Relaxed structures: NbMoS2Se2

In NbMoS2Se2, one Mo atom in 4 was replaced by In or W. All runs used one cell of 24 atoms, in which the atoms and the lattice relaxed.

In substituting for Mo in NbMoS2Se2 (P-6m2), 1 in 4, relaxed in r2SCAN+D3(BJ) (VASP):
{"group": "P-6m2", "cell": {"a": 6.764, "c": 12.448}, "sites": [["In", "1a", 0, 0, 0], ["Mo", "3j", 0.5031, 0.0061, 0], ["Nb", "1d", "1/3", "2/3", 0.5], ["Nb", "3k", 0.322, 0.161, 0.5], ["S", "2g", 0, 0, 0.373], ["S", "6n", 0.5012, 0.0025, 0.3781], ["Se", "2h", "1/3", "2/3", 0.1292], ["Se", "6n", 0.3528, 0.1764, 0.1369]]}

In substituting for Mo in NbMoS2Se2 (P-6m2), 1 in 4, relaxed in rev-vdW-DF2 (VASP):
{"group": "P-6m2", "cell": {"a": 6.739, "c": 12.417}, "sites": [["In", "1a", 0, 0, 0], ["Mo", "3j", 0.5025, 0.0049, 0], ["Nb", "1d", "1/3", "2/3", 0.5], ["Nb", "3k", 0.33, 0.165, 0.5], ["S", "2g", 0, 0, 0.374], ["S", "6n", 0.5003, 0.0007, 0.3756], ["Se", "2h", "1/3", "2/3", 0.1315], ["Se", "6n", 0.355, 0.1775, 0.1404]]}

W substituting for Mo in NbMoS2Se2 (P-6m2), 1 in 4, relaxed in r2SCAN+D3(BJ) (VASP):
{"group": "P-6m2", "cell": {"a": 6.639, "c": 12.508}, "sites": [["Mo", "3j", 0.0011, 0.5006, 0], ["Nb", "1d", "1/3", "2/3", 0.5], ["Nb", "3k", 0.3225, 0.1613, 0.5], ["S", "2g", 0, 0, 0.3722], ["S", "6n", 0.5011, 0.0021, 0.3771], ["Se", "2h", "1/3", "2/3", 0.1322], ["Se", "6n", 0.3332, 0.1666, 0.1318], ["W", "1a", 0, 0, 0]]}

W substituting for Mo in NbMoS2Se2 (P-6m2), 1 in 4, relaxed in rev-vdW-DF2 (VASP):
{"group": "P-6m2", "cell": {"a": 6.629, "c": 12.499}, "sites": [["Mo", "3j", 0.0009, 0.5005, 0], ["Nb", "1d", "1/3", "2/3", 0.5], ["Nb", "3k", 0.3331, 0.1666, 0.5], ["S", "2g", 0, 0, 0.3743], ["S", "6n", 0.5, 0, 0.3744], ["Se", "2h", "1/3", "2/3", 0.134], ["Se", "6n", 0.3334, 0.1667, 0.1339], ["W", "1a", 0, 0, 0]]}
